Relaxed structures: Sr2Pt4AlGe3

One point defect at a time was put into Sr2Pt4AlGe3: Ge vacancy (5-fold site); Pt vacancy (site 1 of 3). The perfect cell has 30 atoms. Its lattice was held, and the atoms relaxed.

A neutral Ge vacancy (5-fold site) in Sr2Pt4AlGe3 (P-4m2), 30-atom cell, relaxed in r2SCAN:
29
Lattice="4.3514 4.3514 0 -4.3514 8.7027 0 0 0 10.3483" pbc="T T T"
Pt -0.016 0.033 0.037
Pt 2.007 2.254 0.029
Pt 0.016 4.318 0.037
Pt 2.345 6.448 0.029
Pt 0 8.703 0.017
Ge 2.184 8.647 1.267
Ge -2.184 8.758 1.267
Ge 2.176 4.351 1.361
Sr -0.035 6.534 2.492
Sr 0.035 10.872 2.492
Sr 0 2.176 2.654
Pt -2.134 8.659 3.818
Pt 2.134 8.746 3.818
Pt 2.176 4.351 3.872
Al 1.99 6.57 5.135
Al -1.99 10.836 5.135
Ge -0.034 4.505 5.15
Al -2.176 6.527 5.221
Ge 0 8.703 5.219
Ge 0.034 12.9 5.15
Pt 0 2.176 5.999
Pt -0.046 6.572 6.636
Pt 0.046 10.833 6.636
Sr 2.176 4.351 7.745
Sr -2.044 4.238 7.837
Sr -2.308 8.816 7.837
Ge 0.091 6.502 9.143
Ge -0.091 10.903 9.143
Pt -2.176 6.527 10.335

A neutral Ge vacancy (5-fold site) in Sr2Pt4AlGe3 (P-4m2), 30-atom cell, relaxed in PBEsol:
29
Lattice="4.3176 4.3176 0 -4.3176 8.6353 0 0 0 10.3193" pbc="T T T"
Pt -0.011 0.054 0.019
Pt 1.968 2.229 0.011
Pt 0.011 4.264 0.019
Pt 2.35 6.406 0.011
Pt 0 8.635 0.021
Ge 2.164 8.584 1.281
Ge -2.164 8.687 1.281
Ge 2.159 4.318 1.356
Sr -0.027 6.477 2.485
Sr 0.027 10.794 2.485
Sr 0 2.159 2.644
Pt 2.159 4.318 3.846
Pt -2.121 8.593 3.802
Pt 2.121 8.677 3.802
Ge -0.029 4.461 5.137
Al 1.991 6.515 5.121
Al -1.991 10.756 5.121
Ge 0.029 12.809 5.137
Al -2.159 6.476 5.207
Ge 0 8.635 5.201
Pt 0 2.159 6.035
Pt -0.042 6.522 6.62
Pt 0.042 10.749 6.62
Sr 2.159 4.318 7.729
Sr -2.031 4.21 7.814
Sr -2.286 8.743 7.814
Ge 0.096 6.449 9.112
Ge -0.096 10.822 9.112
Pt -2.159 6.476 10.314

A neutral Pt vacancy (site 1 of 3) in Sr2Pt4AlGe3 (P-4m2), 30-atom cell, relaxed in r2SCAN:
{"group": "C222", "cell": {"a": 6.154, "b": 18.461, "c": 10.348}, "sites": [["Al", "2c", 0, 0.5, 0.5], ["Al", "4h", 0, 0.1597, 0.5], ["Ge", "2d", 0, 0, 0.5], ["Ge", "4h", 0, 0.3391, 0.5], ["Ge", "4k", 0.25, 0.25, 0.1385], ["Ge", "8l", 0.2479, 0.0859, 0.8819], ["Pt", "2b", 0, 0.5, 0], ["Pt", "4g", 0, 0.1715, 0], ["Pt", "4g", 0, 0.3297, 0], ["Pt", "4k", 0.25, 0.25, 0.3857], ["Pt", "8l", 0.2494, 0.4196, 0.6359], ["Sr", "4k", 0.25, 0.25, 0.7421], ["Sr", "8l", 0.2479, 0.0824, 0.2406]]}

A neutral Pt vacancy (site 1 of 3) in Sr2Pt4AlGe3 (P-4m2), 30-atom cell, relaxed in PBEsol:
{"group": "C222", "cell": {"a": 6.106, "b": 18.318, "c": 10.319}, "sites": [["Al", "2c", 0, 0.5, 0.5], ["Al", "4h", 0, 0.1601, 0.5], ["Ge", "2d", 0, 0, 0.5], ["Ge", "4h", 0, 0.3389, 0.5], ["Ge", "4k", 0.25, 0.25, 0.1395], ["Ge", "8l", 0.2418, 0.0847, 0.8821], ["Pt", "2b", 0, 0.5, 0], ["Pt", "4g", 0, 0.1734, 0], ["Pt", "4g", 0, 0.3318, 0], ["Pt", "4k", 0.25, 0.25, 0.3842], ["Pt", "8l", 0.2499, 0.4196, 0.6369], ["Sr", "4k", 0.25, 0.25, 0.7428], ["Sr", "8l", 0.2499, 0.0827, 0.2416]]}
